Computed properties of ScTlSe2 (P63/mmc)

ScTlSe2 was built from YTlSe2 (P63/mmc) by replacing Y by Sc.

How was it computed?
Structure relaxed by r2SCAN in the program VASP. Also run on that structure: the hybrid HSE06 (VASP).

Computing times, on virtual CPUs of a shared Intel Xeon server
Method | k-points | One run
r2SCAN (VASP) | 7×7×2 | 3.4 min on 1 CPU
MN15-L (VASP) | 7×7×2 | 30 min on 1 CPU
HSE06 (VASP) | 4×4×1 | 13 min on 1 CPU
DD-RSH-CAM (VASP) | 4×4×1 | 16 min on 1 CPU
One run is the wall time to compute the 8-atom cell from scratch, at fixed geometry with those k-points, plus any analysis of its bands, orbitals and charges, which differs between methods. One run of DD-RSH-CAM (VASP) leaves out the run for its permittivity.

Spin-orbit coupling is left out of the properties listed below, though the crystal holds Tl. For the thermal conductivity, force constants were fitted to randomly displaced supercells, with k-meshes of their own, for the phonons' Boltzmann equation with three-phonon, four-phonon and isotope scattering. The crystal is perfect, ordered and at its 0 K volume, and conduction and scattering by electrons are left out. With r2SCAN or PBEsol, half of about 90 measured crystals came within a fifth and nine in ten within a factor of 2, not counting the softest and most anharmonic, for which no value is given. Heat that tunnels between modes is added, by Wigner's formula. Where no program gave Born charges under r2SCAN, PBEsol's were used, which in eleven tests changed a value by up to 4%. Where vibrations are sensitive to thermal motion, as here, PBEsol has typically come out a sixth too low. A random alloy can conduct several times less than an ordered one, and tens of times less if its masses differ widely. A learned potential lacks long-range dipole forces, and is typically 10 to 25% from DFT.

Where are the atoms?
The crystal is hexagonal (P63/mmc). Its primitive cell in POSCAR format:
ScTlSe2
1.0
3.9514 0 0
-1.9757 3.422 0
0 0 15.4731
Se Sc Tl
4 2 2
Direct
0.3333 0.6667 0.5972
0.6667 0.3333 0.4028
0.6667 0.3333 0.0972
0.3333 0.6667 0.9028
0 0 0
0 0 0.5
0.3333 0.6667 0.25
0.6667 0.3333 0.75

What does the calculation predict?
Property | Method and value
Band gap (eV) | r2SCAN gives 0.96, HSE06 gives 1.18
Formation energy (eV/atom) | r2SCAN gives −1.463
Volume per atom (Å³) | r2SCAN gives 26.15
Mean lattice thermal conductivity at 300 K (W/(m K)) | r2SCAN gives 1.61

In r2SCAN the gap is indirect; the valence edge is mainly Se p. PBEsol in the program VASP disagrees on the band gap, giving 0.42 eV.

What has been measured?
A sample of this composition has been made, with a cell that fits R-3m (Teske et al., 2008).

What is known of its stability?
At 0 K, r2SCAN finds no imaginary vibration at the zone centre.